Relaxed structures: CdZnS2

In CdZnS2, every S atom was replaced by O, Se or Te. Each began in the structure of CdZnS2, and the atoms and the lattice relaxed within its symmetry.

CdZnS2 (Pmn21), relaxed in PBE (VASP):
{"group": "Pmn2_1", "cell": {"a": 4.002, "b": 7.04, "c": 6.535}, "sites": [["Cd", "2a", 0, 0.0936, 0.5026], ["S", "2a", 0, 0.1045, 0.1121], ["S", "2a", 0, 0.4364, 0.635], ["Zn", "2a", 0, 0.4218, 0.0002]]}

CdZnS2 (Pmn21), relaxed in WC (Quantum ESPRESSO):
{"group": "Pmn2_1", "cell": {"a": 3.928, "b": 6.927, "c": 6.422}, "sites": [["Cd", "2a", 0, 0.0945, 0.5029], ["S", "2a", 0, 0.1053, 0.1118], ["S", "2a", 0, 0.4369, 0.6352], ["Zn", "2a", 0, 0.4227, 0]]}

CdZnO2 (Pmn21), relaxed in PBE (VASP):
{"group": "Pmn2_1", "cell": {"a": 3.442, "b": 6.17, "c": 5.455}, "sites": [["Cd", "2a", 0, 0.1007, 0.5103], ["O", "2a", 0, 0.1104, 0.0987], ["O", "2a", 0, 0.4445, 0.6351], ["Zn", "2a", 0, 0.4209, 0.0059]]}

CdZnSe2 (Pmn21), relaxed in PBE (VASP):
{"group": "Pmn2_1", "cell": {"a": 4.201, "b": 7.369, "c": 6.877}, "sites": [["Cd", "2a", 0, 0.0923, 0.5018], ["Se", "2a", 0, 0.1029, 0.1138], ["Se", "2a", 0, 0.4346, 0.6344], ["Zn", "2a", 0, 0.4221, 0.9999]]}

CdZnTe2 (Pmn21), relaxed in PBE (VASP):
{"group": "Pmn2_1", "cell": {"a": 4.506, "b": 7.873, "c": 7.399}, "sites": [["Cd", "2a", 0, 0.0905, 0.5008], ["Te", "2a", 0, 0.1005, 0.1159], ["Te", "2a", 0, 0.432, 0.6338], ["Zn", "2a", 0, 0.4222, 0.9996]]}

CdZnTe2 (Pmn21), relaxed in WC (Quantum ESPRESSO):
{"group": "Pmn2_1", "cell": {"a": 4.425, "b": 7.736, "c": 7.269}, "sites": [["Cd", "2a", 0, 0.0911, 0.5014], ["Te", "2a", 0, 0.1012, 0.1159], ["Te", "2a", 0, 0.4325, 0.6338], ["Zn", "2a", 0, 0.423, 0.9989]]}

CdZnSe2 (Pmn21), held on the lattice of CdZnS2, relaxed in PBE (VASP):
{"group": "Pmn2_1", "cell": {"a": 4.002, "b": 7.04, "c": 6.535}, "sites": [["Cd", "2a", 0, 0.1011, 0.504], ["Se", "2a", 0, 0.1005, 0.1116], ["Se", "2a", 0, 0.4426, 0.6356], ["Zn", "2a", 0, 0.42, 0.9988]]}
